Relaxed structures: RuSeTe

Films of RuSeTe with (100) faces were cut to different thicknesses. Each has the bulk's composition, and bare surfaces. Indices refer to the conventional cell of the ordered crystal (Pmn21). The in-plane lattice was held at the bulk's, and all atoms relaxed.

The (100) surface of RuSeTe (Pmn21), 3.9 Å film, relaxed in PBE (VASP):
6
Lattice="5.1282 0 0 0 6.2491 0 0 0 14.9734" pbc="T T F"
Se 5.126 1.561 6.147
Te 2.566 4.688 6.129
Ru 1.119 0 7.486
Ru 4.009 3.125 7.487
Te 2.562 1.564 8.844
Se 0.002 4.685 8.826

The (100) surface of RuSeTe (Pmn21), 5.9 Å film, relaxed in PBE (VASP):
9
Lattice="5.1282 0 0 0 6.2491 0 0 0 16.9467" pbc="T T F"
Te 2.788 5.42 6.419
Se 4.91 0.855 6.536
Ru 3.947 3.109 6.729
Te 2.36 2.274 8.473
Se 0.131 3.988 8.473
Ru 1.209 6.216 8.473
Ru 3.947 3.109 10.217
Se 4.91 0.855 10.411
Te 2.788 5.42 10.528

The (100) surface of RuSeTe (Pmn21), 7.9 Å film, relaxed in PBE (VASP):
12
Lattice="5.1282 0 0 0 6.2491 0 0 0 18.9201" pbc="T T F"
Te 2.795 5.402 6.394
Se 4.901 0.877 6.511
Ru 3.948 3.114 6.809
Ru 1.216 6.23 8.4
Te 2.379 2.293 8.556
Se 0.151 3.956 8.555
Se 4.977 0.831 10.365
Te 2.749 5.418 10.364
Ru 3.912 3.105 10.52
Ru 1.18 6.238 12.111
Se 0.227 4.001 12.409
Te 2.333 2.278 12.526

The (100) surface of RuSeTe (Pmn21), 9.9 Å film, relaxed in PBE (VASP):
15
Lattice="5.1282 0 0 0 6.2491 0 0 0 20.8935" pbc="T T F"
Te 2.785 5.418 6.393
Se 4.912 0.866 6.501
Ru 3.955 3.119 6.789
Ru 1.215 6.224 8.441
Te 2.376 2.281 8.513
Se 0.15 3.976 8.533
Se 4.96 0.794 10.447
Ru 3.909 3.113 10.447
Te 2.717 5.442 10.447
Te 2.376 2.281 12.381
Se 0.15 3.976 12.361
Ru 1.215 6.224 12.453
Ru 3.955 3.119 14.105
Se 4.912 0.866 14.393
Te 2.785 5.418 14.5
